Relaxed structures: Ga5AlSn

One point defect at a time was put into Ga5AlSn: Ga-on-Sn antisite; H interstitial; C interstitial. The perfect cell has 28 atoms. Its lattice was held, and the atoms relaxed.

Ga5AlSn (P4/mmm), relaxed in r2SCAN:
{"group": "P4/mmm", "cell": {"a": 4.037, "c": 8.452}, "sites": [["Al", "1c", 0.5, 0.5, 0], ["Ga", "1a", 0, 0, 0], ["Ga", "4i", 0, 0.5, 0.2401], ["Sn", "1b", 0, 0, 0.5]]}

Ga5AlSn (P4/mmm), relaxed in PBEsol:
{"group": "P4/mmm", "cell": {"a": 4.015, "c": 8.483}, "sites": [["Al", "1c", 0.5, 0.5, 0], ["Ga", "1a", 0, 0, 0], ["Ga", "4i", 0, 0.5, 0.2417], ["Sn", "1b", 0, 0, 0.5]]}

Ga5AlSn (P4/mmm), relaxed in r2SCAN+SOC:
{"group": "P4/mmm", "cell": {"a": 4.037, "c": 8.448}, "sites": [["Al", "1c", 0.5, 0.5, 0], ["Ga", "1a", 0, 0, 0], ["Ga", "4i", 0, 0.5, 0.2403], ["Sn", "1b", 0, 0, 0.5]]}

A neutral Ga-on-Sn antisite in Ga5AlSn (P4/mmm), 28-atom cell, relaxed in r2SCAN:
{"group": "I4/mmm", "cell": {"a": 8.073, "c": 16.904}, "sites": [["Al", "8f", 0.25, 0.25, 0.25], ["Ga", "2a", 0, 0, 0], ["Ga", "4d", 0, 0.5, 0.25], ["Ga", "4e", 0, 0, 0.2485], ["Ga", "16n", 0, 0.2445, 0.1249], ["Ga", "16n", 0, 0.2513, 0.3691], ["Sn", "2b", 0, 0, 0.5], ["Sn", "4c", 0, 0.5, 0]]}

A neutral Ga-on-Sn antisite in Ga5AlSn (P4/mmm), 28-atom cell, relaxed in PBEsol:
{"group": "I4/mmm", "cell": {"a": 8.031, "c": 16.966}, "sites": [["Al", "8f", 0.25, 0.25, 0.25], ["Ga", "2a", 0, 0, 0], ["Ga", "4d", 0, 0.5, 0.25], ["Ga", "4e", 0, 0, 0.2474], ["Ga", "16n", 0, 0.2446, 0.1234], ["Ga", "16n", 0, 0.2511, 0.3701], ["Sn", "2b", 0, 0, 0.5], ["Sn", "4c", 0, 0.5, 0]]}

A neutral Ga-on-Sn antisite in Ga5AlSn (P4/mmm), 28-atom cell, relaxed in r2SCAN+SOC:
{"group": "I4/mmm", "cell": {"a": 8.073, "c": 16.896}, "sites": [["Al", "8f", 0.25, 0.25, 0.25], ["Ga", "2a", 0, 0, 0], ["Ga", "4d", 0, 0.5, 0.25], ["Ga", "4e", 0, 0, 0.2485], ["Ga", "16n", 0, 0.2445, 0.125], ["Ga", "16n", 0, 0.2513, 0.3692], ["Sn", "2b", 0, 0, 0.5], ["Sn", "4c", 0, 0.5, 0]]}

A neutral H interstitial in Ga5AlSn (P4/mmm), 28-atom cell, relaxed in r2SCAN:
{"group": "I4/mmm", "cell": {"a": 8.073, "c": 16.904}, "sites": [["Al", "4d", 0, 0.5, 0.25], ["Al", "4e", 0, 0, 0.2505], ["Ga", "8f", 0.25, 0.25, 0.25], ["Ga", "16n", 0, 0.2468, 0.1264], ["Ga", "16n", 0, 0.2551, 0.3659], ["H", "2b", 0, 0, 0.5], ["Sn", "8h", 0.2303, 0.2303, 0.5]]}

A neutral H interstitial in Ga5AlSn (P4/mmm), 28-atom cell, relaxed in PBEsol:
{"group": "I4/mmm", "cell": {"a": 8.031, "c": 16.966}, "sites": [["Al", "4d", 0, 0.5, 0.25], ["Al", "4e", 0, 0, 0.2467], ["Ga", "8f", 0.25, 0.25, 0.25], ["Ga", "16n", 0, 0.2482, 0.1237], ["Ga", "16n", 0, 0.254, 0.3653], ["H", "2b", 0, 0, 0.5], ["Sn", "8h", 0.2272, 0.2272, 0.5]]}

A neutral H interstitial in Ga5AlSn (P4/mmm), 28-atom cell, relaxed in r2SCAN+SOC:
{"group": "I4/mmm", "cell": {"a": 8.073, "c": 16.896}, "sites": [["Al", "4d", 0, 0.5, 0.25], ["Al", "4e", 0, 0, 0.2508], ["Ga", "8f", 0.25, 0.25, 0.25], ["Ga", "16n", 0, 0.2468, 0.1265], ["Ga", "16n", 0, 0.255, 0.3662], ["H", "2b", 0, 0, 0.5], ["Sn", "8h", 0.231, 0.231, 0.5]]}

A neutral C interstitial in Ga5AlSn (P4/mmm), 28-atom cell, relaxed in r2SCAN:
{"group": "I4/mmm", "cell": {"a": 8.073, "c": 16.904}, "sites": [["Al", "4d", 0, 0.5, 0.25], ["Al", "4e", 0, 0, 0.2465], ["C", "2b", 0, 0, 0.5], ["Ga", "8f", 0.25, 0.25, 0.25], ["Ga", "16n", 0, 0.2477, 0.1234], ["Ga", "16n", 0, 0.2553, 0.3631], ["Sn", "8h", 0.2171, 0.2171, 0.5]]}

A neutral C interstitial in Ga5AlSn (P4/mmm), 28-atom cell, relaxed in PBEsol:
{"group": "I4/mmm", "cell": {"a": 8.031, "c": 16.966}, "sites": [["Al", "4d", 0, 0.5, 0.25], ["Al", "4e", 0, 0, 0.242], ["C", "2b", 0, 0, 0.5], ["Ga", "8f", 0.25, 0.25, 0.25], ["Ga", "16n", 0, 0.2505, 0.1209], ["Ga", "16n", 0, 0.2525, 0.3632], ["Sn", "8h", 0.2177, 0.2177, 0.5]]}

A neutral C interstitial in Ga5AlSn (P4/mmm), 28-atom cell, relaxed in r2SCAN+SOC:
{"group": "I4/mmm", "cell": {"a": 8.073, "c": 16.896}, "sites": [["Al", "4d", 0, 0.5, 0.25], ["Al", "4e", 0, 0, 0.2469], ["C", "2b", 0, 0, 0.5], ["Ga", "8f", 0.25, 0.25, 0.25], ["Ga", "16n", 0, 0.2474, 0.1234], ["Ga", "16n", 0, 0.2556, 0.3632], ["Sn", "8h", 0.2168, 0.2168, 0.5]]}
